Computed properties of Zr4TaS10 (C2/m)

The starting structure is that of ZrS2 (P-3m1), with 1/5 of the Zr replaced by Ta in one ordered arrangement.

The geometry is from r2SCAN+D3(BJ) (our DFT code, 500 eV cutoff) under symmetry constraints. Single-point runs followed with the hybrid HSE06+D3(BJ) (our DFT code). Values from rVV10 (our DFT code) follow a separate relaxation.

Computing times, on virtual CPUs of a shared AMD EPYC server
Method | k-points | One run
r2SCAN+D3(BJ) (our DFT code) | 9×6×9 | 2.6 min on 2 CPUs
r2SCAN+D3(BJ) (VASP) | 9×6×9 | not given
rVV10 (our DFT code) | 9×6×9 | 95 s on 2 CPUs
r2SCAN (our DFT code) | 9×6×9 | 83 s on 2 CPUs
SCAN+rVV10 (VASP) | 9×6×9 | not given
HSE06+D3(BJ) (our DFT code) | 9×6×9 | 1.9 min on 16 CPUs
One run is the wall time to compute the 15-atom cell from scratch, at fixed geometry with those k-points, plus any analysis of its bands, orbitals and charges, which differs between methods.

The formation energy's elemental references include the S8 molecule. HSE06+D3(BJ) tends to make a metal's bands too wide and its moments too large, so a GGA is often nearer to measurement. The density of states is a broadened average over interpolated bands, and can be 20% or more from the value at the Fermi level itself.

Property | Method and value
Formation energy (eV/atom) | r2SCAN+D3(BJ) gives −1.736, rVV10 gives −1.573
Volume per atom (Å³) | r2SCAN+D3(BJ) gives 21.94, rVV10 gives 22.35
Bulk modulus (GPa) | rVV10 gives 41
Density of states within 0.4 eV of E_F (states/eV per atom) | r2SCAN+D3(BJ) gives 0.27, HSE06+D3(BJ) gives 0.21, rVV10 gives 0.30
Shear modulus (GPa) | rVV10 gives 26
Highest phonon at Γ (cm⁻¹) | rVV10 gives 335

It has no band gap in r2SCAN+D3(BJ), and the states at the Fermi level are mainly Zr d and Ta d. It has none in HSE06+D3(BJ) either.

At 0 K, rVV10 finds no imaginary vibration at the zone centre.

data_Zr4TaS10
_symmetry_space_group_name_H-M 'C2/m'
_symmetry_Int_Tables_number 12
_cell_length_a 31.259
_cell_length_b 3.597
_cell_length_c 5.854
_cell_angle_alpha 90
_cell_angle_beta 90.03
_cell_angle_gamma 90
loop_
_atom_site_label
_atom_site_fract_x
_atom_site_fract_y
_atom_site_fract_z
S1 0.267 0 0.249
S2 0.1315 0 0.7505
S3 0.665 0 0.2518
S4 0.4698 0 0.246
S5 0.0628 0 0.2527
Zr1 0.1993 0 0.0014
Zr2 0.5983 0 0.0008
Ta1 0 0 0